Computed properties of SrCa2PdAl3Ge2 (Amm2)

This crystal was built from Ca3PdAl3Ge2 (P-62m) by replacing 33.3% of the Ca by Sr in an ordered pattern.

Method
r2SCAN: meta-GGA DFT (our DFT code), gave the structure
PBEsol: plane-wave DFT (our DFT code), relaxed for itself
MACE-MPA-0: machine-learned potential, relaxed for itself
SG4: plane-wave DFT (VASP), relaxed for itself

Computing times, on virtual CPUs of a shared AMD EPYC server
Method | k-points | One run
r2SCAN (our DFT code) | 5×5×7 | 67 s on 1 CPU
PBEsol (our DFT code) | 5×5×7 | 40 s on 1 CPU
SG4 (VASP) | 5×5×7 | not given
r2SCAN (our DFT code, second run) | 5×5×7 | 37 s on 1 CPU
HSE06 (our DFT code) | 5×5×7 | 67 s on 4 CPUs
MACE-MPA-0 | n/a | under 1 s on 1 CPU
One run is the wall time to compute the 9-atom cell from scratch, at fixed geometry with those k-points, plus any analysis of its bands, orbitals and charges, which differs between methods.

SG4 is a GGA for solids, built on the semiclassical atom's expansion to fourth order. The density of states is a broadened average over interpolated bands, and can be 20% or more from the value at the Fermi level itself.

Structure
The crystal is orthorhombic (Amm2). Its primitive cell in POSCAR format:
SrCa2PdAl3Ge2
1.0
7.0183 0 0
-3.5092 6.1388 0
0 0 4.4484
Al Sr Ca Ge Pd
3 1 2 2 1
Direct
0.7759 0 0.5
0.2299 0.2338 0.5
0.9961 0.7662 0.5
0.4273 0 0
0.5782 0.5781 0
0.0001 0.4219 0
0.3278 0.6553 0.5
0.6724 0.3447 0.5
0.9924 0 0

Properties
Property | r2SCAN | PBEsol | MACE-MPA-0 | SG4
Formation energy (eV/atom) | −0.655 | −0.630 | −0.593 | −0.604
Volume per atom (Å³) | 21.30 | 20.77 | 21.76 | 20.80
Bulk modulus (GPa) | 66 | 67 | 56 | n/a
Density of states within 0.4 eV of E_F (states/eV per atom) | 0.38 | 0.41 | n/a | 0.40
Shear modulus (GPa) | 47 | 46 | 34 | n/a
Debye temperature from elasticity (K) | 390 | 387 | 336 | n/a

It has no band gap in r2SCAN. It has none in HSE06 either.

Stability
At 0 K, PBEsol finds no imaginary vibration at the zone centre. Its r2SCAN energy of mixing from Ca3PdAl3Ge2 and Sr3PdAl3Ge2 in the P-62m structure is +7 meV/atom.